Relaxed structures from a DFT study of As on O's site in HfZrO4 (Cmmm)

They can include metastable forms and reference structures, such as a clean host or a free molecule. Learned potentials proposed many of the starting structures, and made any amorphous part.

A periodic cell (AsHf24O95Zr24, charge +3), relaxed in r2SCAN:
144
Lattice="-13.71 0 0 -6.855 -6.8707 9.7154 -6.855 6.8707 9.7154" pbc="T T T"
Zr -3.595 -0.123 1.649
Zr -10.175 -0.051 1.748
O -15.809 -0.112 3.183
Hf -13.741 0.034 3.237
O -11.634 0.015 3.228
Hf -6.853 0.003 3.245
O -8.943 -0.05 3.293
O -4.8 0.038 3.286
O -13.681 -1.309 4.844
O -13.738 1.317 4.84
O -6.884 1.344 4.846
O -17.053 2.072 4.841
Zr -13.659 -3.413 4.861
O -17.12 -2.15 4.86
O -10.294 -2.161 4.891
O -6.838 -1.306 4.854
Zr -17.091 -0.05 4.875
Zr -10.347 -0.049 4.917
O -10.254 2.07 4.858
Zr -13.724 3.447 4.895
O -5.46 -3.419 6.415
Hf -6.854 0.046 6.439
Hf -17.088 -3.472 6.47
O -12.311 -3.51 6.509
Hf -10.203 -3.494 6.48
O -15.027 -3.431 6.475
O -8.154 -3.316 6.475
O -15.786 -0.041 6.49
Hf -13.718 -0.006 6.486
O -11.637 -0.003 6.511
O -8.94 -0.018 6.475
O -4.767 0 6.46
Hf -17.127 3.388 6.47
O -15.048 3.438 6.492
O -12.349 3.409 6.478
Hf -10.265 3.385 6.461
O -5.489 3.4 6.469
O -8.17 3.494 6.486
O -7.037 -5.366 7.951
Zr -6.69 -3.247 8.007
O -13.785 -5.565 8.098
O -17.162 -4.822 8.109
Zr -13.702 -3.445 8.085
O -17.164 -2.157 8.095
O -10.273 -2.149 8.084
O -13.694 -1.339 8.092
O -6.834 -1.238 8.106
Zr -17.147 -0.027 8.101
Zr -10.259 -0.013 8.108
O -13.717 1.308 8.101
O -6.854 1.36 8.079
O -17.116 2.085 8.093
O -10.243 2.079 8.1
Zr -13.689 3.419 8.106
Zr -6.84 3.429 8.096
O -17.144 4.738 8.086
O -10.352 4.702 8.086
O -13.726 5.547 8.087
O -10.008 -4.856 8.233
O -6.594 5.562 8.197
O -11.738 -6.866 9.715
Hf -8.015 -5.533 9.718
O -19.199 -3.469 9.716
Hf -17.098 -3.47 9.716
O -12.34 -3.504 9.715
O -8.117 -3.458 9.716
O -15.04 -3.446 9.716
Hf -10.336 -3.354 9.715
O -18.486 0.005 9.716
O -15.795 -0.047 9.716
Hf -13.712 -0.019 9.716
O -11.616 -0.039 9.715
O -8.918 -0.021 9.717
Hf -20.553 0.101 9.716
O -19.199 3.394 9.716
Hf -17.119 3.407 9.716
O -15.04 3.44 9.716
O -12.35 3.403 9.716
Hf -10.265 3.393 9.716
O -8.187 3.457 9.716
As -19.738 6.467 9.715
O -9.132 6.623 9.716
O -15.906 6.832 9.716
Hf -13.793 6.858 9.715
O -10.004 -4.857 11.195
O -20.303 5.563 11.236
O -13.785 -5.565 11.332
O -17.163 -4.822 11.322
Zr -13.701 -3.445 11.346
O -17.164 -2.157 11.337
O -10.275 -2.149 11.347
O -13.692 -1.34 11.34
O -20.542 -1.238 11.326
Zr -17.146 -0.028 11.33
Zr -10.263 -0.013 11.323
O -13.715 1.308 11.331
O -17.116 2.084 11.339
O -10.245 2.079 11.332
Zr -20.548 3.429 11.337
Zr -13.688 3.419 11.325
O -17.145 4.738 11.346
O -10.353 4.702 11.347
O -13.725 5.548 11.344
Zr -20.396 -3.246 11.426
O -20.563 1.36 11.353
O -20.744 -5.366 11.483
O -12.31 -3.511 12.922
O -15.785 -0.042 12.94
Hf -13.717 -0.006 12.946
O -11.638 -0.003 12.921
O -15.048 3.439 12.939
O -21.88 3.496 12.945
Hf -17.087 -3.473 12.961
Hf -10.202 -3.495 12.951
O -19.168 -3.418 13.018
O -15.025 -3.432 12.955
O -21.864 -3.316 12.956
O -22.65 -0.018 12.956
Hf -20.562 0.046 12.993
O -18.476 -0.001 12.973
O -19.198 3.4 12.963
Hf -17.127 3.386 12.961
O -12.349 3.408 12.954
Hf -10.264 3.385 12.97
O -10.293 -2.161 14.54
Zr -10.341 -0.048 14.512
Zr -13.724 3.448 14.536
Zr -13.658 -3.412 14.57
O -17.117 -2.151 14.571
O -20.55 -1.307 14.577
O -13.683 -1.308 14.588
Zr -17.087 -0.05 14.556
O -20.594 1.344 14.586
O -13.738 1.317 14.592
O -23.963 2.069 14.574
O -17.051 2.071 14.591
O -22.653 -0.051 16.139
O -18.508 0.035 16.145
O -15.807 -0.113 16.249
Hf -20.561 0.002 16.186
Hf -13.736 0.036 16.195
O -11.633 0.015 16.203
Zr -23.887 -0.05 17.683
Zr -17.301 -0.122 17.781

A periodic cell (AsHf12O47Zr12, atomic moments summing to 0.6 μB), relaxed in r2SCAN:
72
Lattice="6.855 -6.8707 0 -6.855 -6.8707 0 0 0 -9.7154" pbc="T T T"
As -4.886 -6.241 -9.707
O -0.265 -12.433 -8.056
Zr -0.061 -10.38 -8.085
O -3.395 -8.964 -8.102
O 3.388 -8.985 -8.144
O -0.007 -8.22 -8.065
Zr 3.347 -6.879 -8.059
O -0.035 -5.59 -8.098
O 3.403 -4.746 -8.087
Zr -0.028 -3.497 -8.086
O -0.072 -1.363 -8.09
Zr -3.139 -6.895 -8.004
O -3.136 -4.723 -7.999
O 1.357 -10.367 -6.522
Hf -3.426 -10.287 -6.469
Hf 3.451 -10.264 -6.48
Hf -6.822 -6.87 -6.5
O -4.75 -6.86 -6.519
O 4.762 -6.918 -6.494
O 1.357 -3.433 -6.514
O -1.345 -10.276 -6.436
Hf 0.041 -6.881 -6.443
O 2.088 -6.857 -6.443
O -1.315 -3.383 -6.434
O -2.016 -6.858 -6.309
O 0.005 -12.434 -4.86
Zr 0.056 -10.319 -4.859
O -3.49 -8.966 -4.859
O 3.42 -8.949 -4.861
O 0.089 -8.22 -4.859
Zr 3.511 -6.85 -4.859
Zr -3.539 -6.821 -4.859
O 0.07 -5.535 -4.858
O -3.459 -4.719 -4.858
O 3.437 -4.742 -4.858
Zr 0.047 -3.411 -4.859
O 0.038 -1.308 -4.861
O -2.019 -6.862 -3.401
O -1.344 -10.276 -3.281
Hf 0.038 -6.884 -3.274
O 2.087 -6.856 -3.277
O -1.313 -3.378 -3.286
O 1.358 -10.368 -3.198
Hf -3.425 -10.283 -3.248
Hf 3.453 -10.26 -3.241
Hf -6.826 -6.869 -3.224
O -4.753 -6.856 -3.196
O 4.761 -6.919 -3.224
O 1.357 -3.433 -3.205
O -0.266 -12.436 -1.664
O 0 -8.222 -1.651
Zr -3.151 -6.884 -1.712
Zr 3.342 -6.878 -1.659
O -3.125 -4.719 -1.725
Zr -0.058 -10.382 -1.632
O -3.398 -8.961 -1.616
O 3.384 -8.984 -1.575
O -0.033 -5.59 -1.62
O 3.402 -4.745 -1.632
Zr -0.027 -3.499 -1.634
O -0.066 -1.363 -1.63
O 1.342 -10.423 0
O -1.367 -10.269 -0.002
Hf 6.506 -7.072 -0.005
O -2.002 -6.969 -0.003
Hf 0.044 -6.968 -0.002
O 2.047 -6.861 0
O 4.583 -6.788 -0.003
Hf -3.412 -3.549 -0.003
Hf 3.4 -3.451 -0.002
O -1.336 -3.38 -0.002
O 1.331 -3.433 -0.002

A periodic cell (AsHf24O95Zr24, charge +5), relaxed in r2SCAN:
144
Lattice="-13.71 0 0 -6.855 -6.8707 9.7154 -6.855 6.8707 9.7154" pbc="T T T"
Zr -3.555 0.019 1.671
Zr -10.093 0.033 1.791
O -15.784 0.02 3.197
O -11.595 0.059 3.217
Hf -13.685 0.02 3.286
O -8.909 0.028 3.329
Hf -6.815 -0.024 3.258
O -4.78 0 3.297
O -3.425 2.107 4.845
O -10.31 -2.087 4.874
O -3.44 -2.112 4.859
O -13.714 -1.317 4.854
O -6.845 -1.325 4.883
Zr -17.069 0.018 4.875
O -13.693 1.317 4.874
O -6.852 1.331 4.856
O -10.295 2.123 4.885
Zr -13.678 3.431 4.908
Zr -6.893 3.422 4.871
Zr -10.335 0.013 4.952
O -8.236 -3.47 6.431
Hf -17.192 -3.367 6.407
Hf -17.156 3.384 6.439
O -15.115 -3.492 6.514
O -12.391 -3.446 6.461
Hf -10.341 -3.433 6.471
O -5.556 -3.432 6.533
O -15.787 -0.004 6.497
Hf -13.715 -0.004 6.509
O -11.636 0.009 6.527
O -8.928 0.014 6.485
Hf -6.837 0.05 6.452
O -4.757 0.012 6.473
O -15.069 3.427 6.467
O -5.518 3.434 6.481
O -12.367 3.455 6.511
Hf -10.281 3.454 6.509
O -8.198 3.473 6.498
Zr -7.055 -3.261 7.998
O -13.757 -5.559 8.08
O -10.286 -4.755 8.095
Zr -13.678 -3.44 8.075
O -17.152 -2.126 8.09
O -10.237 -2.116 8.09
O -13.709 -1.339 8.095
O -6.831 -1.296 8.105
Zr -17.145 0.039 8.104
Zr -10.26 0.018 8.125
O -13.737 1.32 8.114
O -6.846 1.333 8.114
O -17.141 2.121 8.114
O -10.258 2.131 8.116
Zr -13.741 3.425 8.109
Zr -6.844 3.412 8.106
O -17.134 4.752 8.095
O -10.292 4.789 8.095
O -13.87 5.577 8.076
O -6.771 5.585 8.139
O -17.368 -4.861 8.23
O -6.575 -5.506 8.254
As -18.773 -5.347 9.248
Hf -13.72 -6.863 9.719
O -15.873 -6.84 9.722
O -19.131 -3.666 9.675
O -12.354 -3.453 9.708
O -8.181 -3.459 9.71
O -15.005 -3.427 9.723
Hf -10.297 -3.428 9.715
O -15.8 -0.077 9.729
Hf -20.547 0.022 9.736
O -18.473 -0.004 9.731
Hf -13.703 -0.018 9.716
O -11.617 -0.013 9.715
O -8.905 -0.008 9.715
O -19.219 3.431 9.73
Hf -17.147 3.438 9.738
O -15.079 3.45 9.725
O -12.381 3.48 9.706
Hf -10.295 3.469 9.714
O -8.191 3.553 9.73
O -9.058 6.844 9.736
Hf -16.926 -3.147 9.816
Hf -7.183 6.614 9.823
O -20.522 -5.61 11.207
O -17.152 -4.724 11.236
O -13.732 -5.559 11.348
O -10.301 -4.756 11.337
O -10.258 -2.114 11.334
O -20.518 -1.375 11.307
O -13.696 -1.333 11.346
Zr -10.248 0.006 11.304
O -20.555 1.295 11.348
O -13.721 1.326 11.319
O -10.266 2.123 11.313
Zr -13.728 3.436 11.318
O -17.184 4.839 11.311
O -10.318 4.781 11.348
O -13.756 5.563 11.341
Zr -20.669 -3.446 11.416
Zr -13.642 -3.443 11.372
O -17.143 -2.052 11.423
Zr -17.143 0.093 11.353
O -17.138 2.162 11.351
Zr -20.552 3.364 11.355
O -20.525 5.508 11.396
O -19.235 -3.49 12.931
O -15.065 -3.448 12.942
O -15.759 0.033 12.948
Hf -13.7 0.019 12.913
O -11.626 0.009 12.896
O -21.928 3.421 12.948
O -12.371 3.439 12.934
Hf -10.287 3.423 12.913
O -21.915 -3.474 12.976
Hf -17.156 -3.446 13.009
O -12.363 -3.44 12.983
Hf -10.304 -3.411 12.951
O -22.635 -0.009 12.955
Hf -20.541 -0.036 12.973
O -18.449 0.019 12.98
O -19.235 3.438 12.976
Hf -17.155 3.481 12.985
O -15.065 3.452 12.962
Zr -10.35 0.015 14.484
O -20.531 1.315 14.548
Zr -13.679 3.425 14.527
O -17.122 -2.105 14.573
O -10.302 -2.108 14.582
O -20.509 -1.342 14.567
O -13.657 -1.312 14.583
Zr -17.048 0.019 14.554
O -13.631 1.306 14.6
O -17.134 2.13 14.562
O -10.342 2.124 14.579
Zr -20.621 3.426 14.565
O -22.543 0.019 15.994
Hf -13.627 -0.067 16.14
Hf -20.461 0.01 16.156
O -18.438 0.003 16.157
O -15.706 0.048 16.257
O -11.515 -0.008 16.295
Zr -23.589 -0.193 17.601
Zr -17.197 0.018 17.776
O -18.536 0.006 19.412

A periodic cell (AsHf12O47Zr12, charge +5), relaxed in r2SCAN:
72
Lattice="6.855 -6.8707 0 -6.855 -6.8707 0 0 0 -9.7154" pbc="T T T"
O -1.29 -10.391 -9.708
Hf 3.398 -10.288 -9.707
O 1.351 -10.248 -9.709
As -4.906 -8.452 -9.687
Hf 0.026 -6.855 -9.709
O -2.107 -6.845 -9.704
O 2.064 -6.84 -9.709
O 4.649 -6.659 -9.708
Hf 6.562 -6.65 -9.713
Hf 3.646 -3.819 -9.711
O -1.37 -3.422 -9.705
O 1.398 -3.266 -9.708
O -3.62 -8.925 -8.358
O 0.164 -1.296 -8.267
O 0.075 -12.385 -8.09
Zr 0.061 -10.232 -8.054
O 3.419 -8.994 -8.09
O -0.017 -8.141 -8.079
O -0.035 -5.518 -8.088
O -3.434 -4.767 -8.092
Zr 3.338 -6.937 -8.035
O 3.391 -4.787 -8.006
Zr -0.169 -3.459 -8.016
Zr -3.1 -6.745 -7.921
O -4.686 -6.893 -6.584
O -1.41 -10.224 -6.525
O 4.845 -6.909 -6.537
Hf -6.784 -6.842 -6.476
O 1.305 -3.389 -6.519
O 1.311 -10.278 -6.43
Hf 3.364 -10.285 -6.428
O 2.14 -6.86 -6.401
Hf 0.102 -6.844 -6.418
O -1.386 -3.376 -6.433
Hf 3.364 -3.442 -6.432
O -2.011 -6.865 -6.334
O 0.047 -12.422 -4.852
Zr -0.117 -10.266 -4.85
Zr 3.605 -6.884 -4.851
O -3.477 -4.762 -4.85
O 0.109 -1.278 -4.851
O -3.498 -8.974 -4.85
O 3.43 -8.964 -4.849
O 0.038 -8.175 -4.849
Zr -3.563 -6.872 -4.846
O 0.06 -5.501 -4.849
O 3.427 -4.717 -4.848
Zr 0.037 -3.396 -4.85
O -2.016 -6.871 -3.357
O 1.312 -10.275 -3.272
Hf 3.365 -10.291 -3.272
O 2.139 -6.861 -3.299
Hf 0.1 -6.843 -3.279
O -1.386 -3.376 -3.267
Hf 3.364 -3.435 -3.262
O -1.409 -10.227 -3.177
Hf -6.789 -6.855 -3.221
O 4.841 -6.909 -3.167
O 1.304 -3.385 -3.179
O -4.691 -6.899 -3.112
Zr -3.107 -6.755 -1.769
Zr 3.339 -6.94 -1.667
O 3.395 -4.79 -1.697
Zr -0.171 -3.453 -1.681
O 0.077 -12.382 -1.614
Zr 0.062 -10.234 -1.649
O 3.421 -8.996 -1.611
O -0.02 -8.141 -1.62
O -0.037 -5.516 -1.611
O -3.435 -4.771 -1.605
O 0.128 -1.29 -1.45
O -3.61 -8.934 -1.335

A periodic cell (AsHf12O47Zr12, charge +5), relaxed in HSE06:
72
Lattice="6.855 -6.8707 0 -6.855 -6.8707 0 0 0 -9.7154" pbc="T T T"
O -2.018 -7.005 -9.701
O 2.103 -6.826 -9.657
O 1.261 -3.574 -9.661
Hf 3.294 -3.631 -9.659
O 1.315 -10.25 -9.635
Hf 3.437 -10.234 -9.64
Hf 6.585 -6.953 -9.643
Hf 0.102 -6.643 -9.611
O -0.021 -12.374 -8.192
O -3.526 -8.964 -8.158
O -3.469 -4.851 -8.164
Zr -0.087 -10.207 -8.085
O 0.027 -8.136 -8.102
O 0.093 -1.271 -8.099
O 3.387 -9.006 -8.044
Zr -3.221 -6.923 -7.951
Zr 3.408 -6.899 -8.008
O -0.072 -5.495 -7.989
O 3.467 -4.791 -8.014
Zr -0.063 -3.39 -8.045
Hf 0.089 -13.597 -6.495
O 1.227 -10.326 -6.459
O -1.399 -10.185 -6.478
O 4.824 -6.898 -6.5
Hf -3.521 -3.534 -6.469
O -1.415 -3.419 -6.482
O 1.277 -3.406 -6.456
Hf 3.351 -3.369 -6.455
O -2.066 -6.951 -6.384
Hf 0.074 -6.913 -6.438
O 2.128 -6.865 -6.424
O -4.679 -6.838 -6.44
O 3.403 -8.997 -4.901
Zr 3.532 -6.892 -4.887
O -0.053 -5.496 -4.902
O 3.494 -4.789 -4.901
Zr -0.094 -3.409 -4.882
O 0.035 -1.283 -4.892
O -0.096 -12.375 -4.803
Zr -0.12 -10.222 -4.843
O -3.504 -8.992 -4.761
O 0.035 -8.157 -4.8
Zr -3.394 -6.911 -4.75
O -3.403 -4.803 -4.811
O 1.299 -10.289 -3.3
Hf 3.423 -10.239 -3.311
Hf 6.744 -6.959 -3.334
O 2.131 -6.83 -3.291
Hf 0.114 -6.677 -3.3
Hf 3.292 -3.623 -3.256
O 1.258 -3.536 -3.271
O -1.995 -7.016 -3.175
O 4.755 -6.899 -3.167
O -1.376 -3.366 -3.196
O -4.81 -6.712 -3.141
O -1.417 -10.038 -3.002
Zr 0.231 -10.259 -1.606
O -3.73 -9.154 -1.593
O 3.326 -9.014 -1.612
Zr -2.042 -8.208 -1.576
O 0.038 -8.129 -1.591
Zr 3.307 -6.939 -1.625
O -0.008 -5.496 -1.606
O 3.418 -4.867 -1.598
O -3.725 -4.753 -1.627
Zr -0.005 -3.393 -1.609
O 0.066 -1.271 -1.585
O 0.428 -12.436 -1.519
As -4.649 -6.197 -1.483
O -1.417 -10.034 -0.189
O 4.682 -6.923 -0.002
O -1.37 -3.364 -0.006

A periodic cell (AsHf12O47Zr12, charge +4, net moment 1 μB), relaxed in HSE06:
72
Lattice="6.855 -6.8707 0 -6.855 -6.8707 0 0 0 -9.7154" pbc="T T T"
O 1.296 -10.281 -9.663
Hf 3.416 -10.265 -9.656
O 2.131 -6.834 -9.672
Hf 6.644 -6.845 -9.714
O 1.261 -3.566 -9.673
Hf 3.297 -3.638 -9.669
O -1.973 -7.009 -9.64
Hf 0.128 -6.642 -9.621
O -0.03 -12.344 -8.167
O -3.533 -8.97 -8.158
O -3.47 -4.864 -8.156
Zr -0.083 -10.186 -8.092
O 3.378 -9.021 -8.058
O 0.062 -8.122 -8.094
Zr -0.063 -3.346 -8.063
O 0.117 -1.241 -8.14
Zr 3.442 -6.918 -8.029
O -0.047 -5.472 -8.002
O 3.474 -4.802 -8.022
Zr -3.208 -6.934 -7.932
Hf 0.084 -13.623 -6.499
O 1.236 -10.306 -6.468
O -1.402 -10.162 -6.484
O 4.827 -6.926 -6.499
Hf -3.517 -3.533 -6.472
O -1.411 -3.396 -6.487
O 1.278 -3.389 -6.467
Hf 3.351 -3.385 -6.461
O -2.052 -6.951 -6.374
Hf 0.092 -6.87 -6.444
O 2.142 -6.866 -6.447
O -4.677 -6.846 -6.444
Zr -0.11 -10.201 -4.854
O 3.389 -9.015 -4.895
Zr 3.522 -6.913 -4.891
O -0.026 -5.473 -4.9
O 3.491 -4.801 -4.909
Zr -0.085 -3.362 -4.88
O 0.05 -1.258 -4.871
O -0.098 -12.345 -4.838
O -3.523 -9 -4.774
O 0.071 -8.139 -4.818
Zr -3.412 -6.923 -4.753
O -3.409 -4.812 -4.825
O 1.289 -10.298 -3.293
Hf 3.405 -10.272 -3.302
Hf 6.752 -6.856 -3.286
O 2.141 -6.832 -3.281
Hf 0.124 -6.676 -3.298
Hf 3.297 -3.63 -3.26
O 1.259 -3.531 -3.269
O -1.979 -7.02 -3.226
O 4.744 -6.947 -3.204
O -1.385 -3.378 -3.208
O -4.816 -6.677 -3.144
O -1.443 -9.998 -3.042
O -0.053 -12.372 -1.614
Zr 0.164 -10.352 -1.619
O -3.727 -9.184 -1.601
O 3.338 -9.033 -1.616
Zr -2.053 -8.175 -1.573
O 0.014 -8.112 -1.596
Zr 3.356 -6.956 -1.631
O -0.009 -5.486 -1.609
O 3.433 -4.879 -1.605
O -3.672 -4.783 -1.613
Zr -0.022 -3.371 -1.616
O 0.08 -1.271 -1.597
As -4.287 -6.411 -1.483
O -1.444 -9.995 -0.167
O 4.716 -6.948 -0.002
O -1.381 -3.381 -0.008

A periodic cell (AsHf12O47Zr12, charge +3), relaxed in HSE06:
72
Lattice="6.855 -6.8707 0 -6.855 -6.8707 0 0 0 -9.7154" pbc="T T T"
O 1.273 -10.272 -9.665
Hf 3.393 -10.296 -9.66
O 2.157 -6.85 -9.678
O 4.762 -6.926 -9.706
O 1.255 -3.559 -9.672
Hf 3.301 -3.636 -9.665
O -1.392 -3.399 -9.711
O -1.931 -7.016 -9.561
Hf 0.148 -6.66 -9.619
O 0.122 -1.237 -8.151
O -0.022 -12.336 -8.149
Zr -0.093 -10.181 -8.087
O -3.547 -8.977 -8.146
O 3.375 -9.024 -8.056
O 0.095 -8.128 -8.077
O -3.477 -4.86 -8.127
Zr -0.069 -3.343 -8.065
Zr 3.472 -6.928 -8.041
O -0.02 -5.468 -8.003
O 3.466 -4.806 -8.014
Zr -3.219 -6.93 -7.919
Hf 0.076 -13.634 -6.5
Hf 3.328 -10.388 -6.459
O 1.232 -10.303 -6.46
O -1.413 -10.153 -6.475
O 2.148 -6.869 -6.458
O 4.828 -6.939 -6.485
O -1.414 -3.395 -6.479
O 1.269 -3.384 -6.462
Hf 3.34 -3.391 -6.454
O -4.693 -6.853 -6.431
O -2.055 -6.949 -6.364
Hf 0.091 -6.859 -6.441
O -0.092 -12.338 -4.85
O 3.377 -9.027 -4.867
Zr 3.502 -6.932 -4.883
O 0.003 -5.47 -4.894
O 3.476 -4.809 -4.905
Zr -0.093 -3.358 -4.868
O 0.047 -1.26 -4.866
Zr -0.116 -10.196 -4.846
O -3.544 -9.008 -4.769
O 0.103 -8.138 -4.822
O -3.431 -4.816 -4.825
Zr -3.447 -6.923 -4.724
O 1.269 -10.288 -3.277
Hf 3.383 -10.319 -3.265
O -1.949 -7.012 -3.29
O 2.155 -6.837 -3.255
Hf 6.771 -6.833 -3.28
Hf 0.138 -6.683 -3.289
Hf 3.295 -3.635 -3.252
O 1.249 -3.53 -3.257
O 4.748 -6.951 -3.226
O -1.397 -3.405 -3.207
O -1.459 -9.993 -3.069
O -4.836 -6.68 -3.127
O -0.178 -12.339 -1.645
Zr 0.113 -10.34 -1.612
O -3.736 -9.209 -1.594
O 3.36 -9.036 -1.607
Zr -2.124 -8.087 -1.575
O -0.014 -8.093 -1.591
Zr 3.422 -6.963 -1.619
O -0.017 -5.487 -1.599
O 3.435 -4.885 -1.599
O -3.691 -4.772 -1.583
Zr -0.04 -3.368 -1.608
O 0.035 -1.278 -1.608
As -4.238 -6.486 -1.408
O -1.455 -10.002 -0.131
Hf 6.738 -6.807 -0.021

A periodic cell (AsHf12O47Zr12, charge +2, net moment 1 μB), relaxed in HSE06:
72
Lattice="6.855 -6.8707 0 -6.855 -6.8707 0 0 0 -9.7154" pbc="T T T"
O 1.269 -10.272 -9.678
O 2.183 -6.863 -9.706
O 4.761 -6.917 -9.693
O 1.264 -3.552 -9.685
Hf 3.31 -3.65 -9.677
O -1.388 -3.406 -9.705
Hf 3.394 -10.288 -9.647
Hf 0.191 -6.651 -9.626
O -1.829 -7.031 -9.501
O -3.555 -8.986 -8.166
O 0.112 -1.239 -8.16
O -0.046 -12.324 -8.138
Zr -0.069 -10.17 -8.085
O 0.165 -8.132 -8.075
O -3.451 -4.819 -8.092
Zr -0.054 -3.339 -8.067
O 3.367 -9.011 -8.049
Zr -3.283 -6.915 -7.974
Zr 3.447 -6.927 -8.035
O 0.045 -5.457 -8.006
O 3.454 -4.808 -8.019
Hf 0.066 -13.639 -6.494
O 1.24 -10.306 -6.452
O -1.407 -10.15 -6.494
O -4.714 -6.859 -6.459
O 4.813 -6.945 -6.497
O -1.404 -3.388 -6.493
O 1.272 -3.372 -6.452
Hf 3.345 -3.385 -6.466
Hf 3.341 -10.373 -6.442
O -2.044 -6.933 -6.441
Hf 0.057 -6.858 -6.447
O 2.141 -6.876 -6.44
O -0.14 -12.33 -4.873
Zr -0.128 -10.214 -4.85
Zr 3.511 -6.94 -4.875
O -0.004 -5.474 -4.883
O 3.465 -4.811 -4.911
Zr -0.103 -3.355 -4.865
O -0.032 -1.275 -4.887
O -3.496 -9.025 -4.795
O 3.38 -9.038 -4.825
O 0.073 -8.143 -4.823
O -3.386 -4.804 -4.841
Zr -3.447 -6.923 -4.73
O -4.867 -6.737 -3.395
Hf -0.001 -13.701 -3.278
O 1.264 -10.306 -3.274
Hf 0.133 -6.706 -3.286
Hf 3.308 -3.619 -3.268
O 1.254 -3.491 -3.263
O -1.969 -6.99 -3.227
O 2.152 -6.854 -3.245
O 4.764 -6.947 -3.241
Hf -3.482 -3.501 -3.242
O -1.402 -3.437 -3.194
O -1.453 -10.018 -3.095
O -0.226 -12.325 -1.654
Zr 0.08 -10.334 -1.619
O -3.711 -9.213 -1.595
O 3.379 -9.046 -1.61
O -0.044 -8.095 -1.594
Zr 3.477 -6.97 -1.641
O 0.006 -5.484 -1.605
O 3.437 -4.885 -1.617
Zr -0.04 -3.363 -1.612
O 0.012 -1.281 -1.602
Zr -2.161 -8.025 -1.519
O -3.722 -4.789 -1.519
As -4.317 -6.47 -1.104
O -1.459 -9.997 -0.123
Hf 6.742 -6.785 -0.014

A periodic cell (AsHf12O47Zr12, charge +1), relaxed in HSE06:
72
Lattice="6.855 -6.8707 0 -6.855 -6.8707 0 0 0 -9.7154" pbc="T T T"
O 1.453 -10.937 -9.711
Hf -3.423 -10.269 -9.714
Hf 0.011 -6.964 -9.714
O 2.036 -6.797 -9.713
As -4.987 -5.933 -9.709
O 1.355 -3.46 -9.714
O 3.334 -8.951 -8.152
O -3.44 -8.904 -8.112
O 0.051 -8.258 -8.091
Zr 3.326 -6.823 -8.058
O -0.054 -5.583 -8.095
O 3.44 -4.713 -8.085
Zr 0.036 -3.502 -8.072
O 0.012 -1.367 -8.099
O -0.328 -12.436 -8.044
Zr -0.097 -10.409 -8.033
Zr -3.199 -6.816 -7.999
O -3.109 -4.689 -8.015
O 1.344 -10.389 -6.521
Hf -3.434 -10.249 -6.463
Hf 3.458 -10.236 -6.479
Hf -6.841 -6.881 -6.493
O 4.735 -6.939 -6.497
O -4.747 -6.813 -6.504
O -1.298 -3.353 -6.457
O 1.353 -3.444 -6.486
O -1.325 -10.26 -6.439
O -2.045 -6.856 -6.351
Hf 0.034 -6.896 -6.45
O 2.087 -6.821 -6.439
O -0.027 -12.426 -4.858
Zr 0.087 -10.329 -4.858
O -3.473 -8.93 -4.856
O 3.398 -8.928 -4.857
O 0.077 -8.235 -4.857
Zr -3.527 -6.797 -4.858
Zr 3.504 -6.828 -4.856
O 0.032 -5.544 -4.857
O -3.429 -4.7 -4.857
O 3.461 -4.717 -4.857
Zr 0.006 -3.426 -4.858
O 0.035 -1.322 -4.858
O -2.046 -6.855 -3.36
O -1.324 -10.263 -3.272
Hf 0.031 -6.896 -3.265
O 2.086 -6.821 -3.278
O -1.296 -3.353 -3.257
O 1.345 -10.389 -3.194
Hf -3.433 -10.249 -3.25
Hf 3.458 -10.236 -3.236
O 4.734 -6.937 -3.215
O -4.748 -6.813 -3.208
O 1.354 -3.445 -3.23
Hf 0.011 -0.01 -3.227
O -0.32 -12.439 -1.668
Zr -0.094 -10.409 -1.68
Zr -3.205 -6.815 -1.714
Zr 3.318 -6.823 -1.654
O -3.109 -4.689 -1.7
O 3.329 -8.952 -1.562
O -3.44 -8.905 -1.602
O 0.055 -8.258 -1.623
O -0.05 -5.583 -1.62
O 3.436 -4.714 -1.628
Zr 0.038 -3.504 -1.643
O 0.013 -1.368 -1.62
O -1.3 -10.231 -0.001
Hf 6.491 -7.092 -0.005
O -2.069 -6.964 0
O 4.562 -6.843 -0.001
Hf -3.277 -3.44 0.001
O -1.266 -3.318 -0.001
